Relaxed structures: Hf3CoNi2Si3

A uniaxial stress strained Hf3CoNi2Si3 along [0001]. Positive strain is tensile. Indices refer to the conventional cell of the ordered crystal (P3m1). The atoms and the rest of the lattice relaxed, so that the only stress is the imposed one.

Hf3CoNi2Si3 (P3m1), unstable to distortion according to a learned potential, relaxed in r2SCAN (VASP):
{"group": "P3m1", "cell": {"a": 3.938, "c": 10.807}, "sites": [["Co", "1a", 0, 0, 0.9928], ["Hf", "1a", 0, 0, 0.2257], ["Hf", "1a", 0, 0, 0.7582], ["Hf", "1c", "2/3", "1/3", 0.4427], ["Ni", "1b", "1/3", "2/3", 0.3426], ["Ni", "1c", "2/3", "1/3", 0.6745], ["Si", "1b", "1/3", "2/3", 0.0459], ["Si", "1b", "1/3", "2/3", 0.6], ["Si", "1c", "2/3", "1/3", 0.9176]]}

Hf3CoNi2Si3 (P3m1), unstable to distortion according to a learned potential, relaxed in PBEsol (VASP):
{"group": "P3m1", "cell": {"a": 3.928, "c": 10.733}, "sites": [["Co", "1a", 0, 0, 0.993], ["Hf", "1a", 0, 0, 0.2251], ["Hf", "1a", 0, 0, 0.7589], ["Hf", "1c", "2/3", "1/3", 0.4419], ["Ni", "1b", "1/3", "2/3", 0.3406], ["Ni", "1c", "2/3", "1/3", 0.6748], ["Si", "1b", "1/3", "2/3", 0.0484], ["Si", "1b", "1/3", "2/3", 0.5996], ["Si", "1c", "2/3", "1/3", 0.9178]]}

Hf3CoNi2Si3 (P3m1), +1.5% uniaxial strain along [0001], relaxed in r2SCAN (VASP):
{"group": "P3m1", "cell": {"a": 3.919, "c": 10.97}, "sites": [["Co", "1a", 0, 0, 0.9923], ["Hf", "1a", 0, 0, 0.2247], ["Hf", "1a", 0, 0, 0.7592], ["Hf", "1c", "2/3", "1/3", 0.4436], ["Ni", "1b", "1/3", "2/3", 0.3418], ["Ni", "1c", "2/3", "1/3", 0.6734], ["Si", "1b", "1/3", "2/3", 0.0457], ["Si", "1b", "1/3", "2/3", 0.6013], ["Si", "1c", "2/3", "1/3", 0.918]]}

Hf3CoNi2Si3 (P3m1), +1.5% uniaxial strain along [0001], relaxed in PBEsol (VASP):
{"group": "P3m1", "cell": {"a": 3.909, "c": 10.895}, "sites": [["Co", "1a", 0, 0, 0.9925], ["Hf", "1a", 0, 0, 0.2242], ["Hf", "1a", 0, 0, 0.7599], ["Hf", "1c", "2/3", "1/3", 0.4429], ["Ni", "1b", "1/3", "2/3", 0.3399], ["Ni", "1c", "2/3", "1/3", 0.6738], ["Si", "1b", "1/3", "2/3", 0.0483], ["Si", "1b", "1/3", "2/3", 0.6008], ["Si", "1c", "2/3", "1/3", 0.9179]]}

Hf3CoNi2Si3 (P3m1), +3% uniaxial strain along [0001], relaxed in r2SCAN (VASP):
{"group": "P3m1", "cell": {"a": 3.901, "c": 11.132}, "sites": [["Co", "1a", 0, 0, 0.9916], ["Hf", "1a", 0, 0, 0.2234], ["Hf", "1a", 0, 0, 0.7601], ["Hf", "1c", "2/3", "1/3", 0.4445], ["Ni", "1b", "1/3", "2/3", 0.3404], ["Ni", "1c", "2/3", "1/3", 0.6723], ["Si", "1b", "1/3", "2/3", 0.0462], ["Si", "1b", "1/3", "2/3", 0.6028], ["Si", "1c", "2/3", "1/3", 0.9186]]}

Hf3CoNi2Si3 (P3m1), +3% uniaxial strain along [0001], relaxed in PBEsol (VASP):
{"group": "P3m1", "cell": {"a": 3.889, "c": 11.056}, "sites": [["Co", "1a", 0, 0, 0.9919], ["Hf", "1a", 0, 0, 0.2231], ["Hf", "1a", 0, 0, 0.7607], ["Hf", "1c", "2/3", "1/3", 0.4439], ["Ni", "1b", "1/3", "2/3", 0.3386], ["Ni", "1c", "2/3", "1/3", 0.6728], ["Si", "1b", "1/3", "2/3", 0.0487], ["Si", "1b", "1/3", "2/3", 0.602], ["Si", "1c", "2/3", "1/3", 0.9183]]}

Hf3CoNi2Si3 (P3m1), +4.5% uniaxial strain along [0001], relaxed in r2SCAN (VASP):
{"group": "P3m1", "cell": {"a": 3.88, "c": 11.295}, "sites": [["Co", "1a", 0, 0, 0.9907], ["Hf", "1a", 0, 0, 0.2223], ["Hf", "1a", 0, 0, 0.7607], ["Hf", "1c", "2/3", "1/3", 0.4455], ["Ni", "1b", "1/3", "2/3", 0.3385], ["Ni", "1c", "2/3", "1/3", 0.6713], ["Si", "1b", "1/3", "2/3", 0.0476], ["Si", "1b", "1/3", "2/3", 0.6042], ["Si", "1c", "2/3", "1/3", 0.9192]]}

Hf3CoNi2Si3 (P3m1), +4.5% uniaxial strain along [0001], relaxed in PBEsol (VASP):
{"group": "P3m1", "cell": {"a": 3.869, "c": 11.217}, "sites": [["Co", "1a", 0, 0, 0.9911], ["Hf", "1a", 0, 0, 0.2222], ["Hf", "1a", 0, 0, 0.7612], ["Hf", "1c", "2/3", "1/3", 0.4449], ["Ni", "1b", "1/3", "2/3", 0.3371], ["Ni", "1c", "2/3", "1/3", 0.6718], ["Si", "1b", "1/3", "2/3", 0.05], ["Si", "1b", "1/3", "2/3", 0.6032], ["Si", "1c", "2/3", "1/3", 0.9185]]}

Hf3CoNi2Si3 (P3m1), +4.5% uniaxial strain along [0001], other dimensions held, relaxed in r2SCAN (VASP):
{"group": "P3m1", "cell": {"a": 3.938, "c": 11.295}, "sites": [["Co", "1a", 0, 0, 0.991], ["Hf", "1a", 0, 0, 0.2239], ["Hf", "1a", 0, 0, 0.7597], ["Hf", "1c", "2/3", "1/3", 0.4449], ["Ni", "1b", "1/3", "2/3", 0.3408], ["Ni", "1c", "2/3", "1/3", 0.672], ["Si", "1b", "1/3", "2/3", 0.0455], ["Si", "1b", "1/3", "2/3", 0.6041], ["Si", "1c", "2/3", "1/3", 0.918]]}

Hf3CoNi2Si3 (P3m1), +4.5% uniaxial strain along [0001], other dimensions held, relaxed in PBEsol (VASP):
{"group": "P3m1", "cell": {"a": 3.928, "c": 11.217}, "sites": [["Co", "1a", 0, 0, 0.9913], ["Hf", "1a", 0, 0, 0.2235], ["Hf", "1a", 0, 0, 0.7603], ["Hf", "1c", "2/3", "1/3", 0.4444], ["Ni", "1b", "1/3", "2/3", 0.3392], ["Ni", "1c", "2/3", "1/3", 0.6726], ["Si", "1b", "1/3", "2/3", 0.0479], ["Si", "1b", "1/3", "2/3", 0.6034], ["Si", "1c", "2/3", "1/3", 0.9175]]}
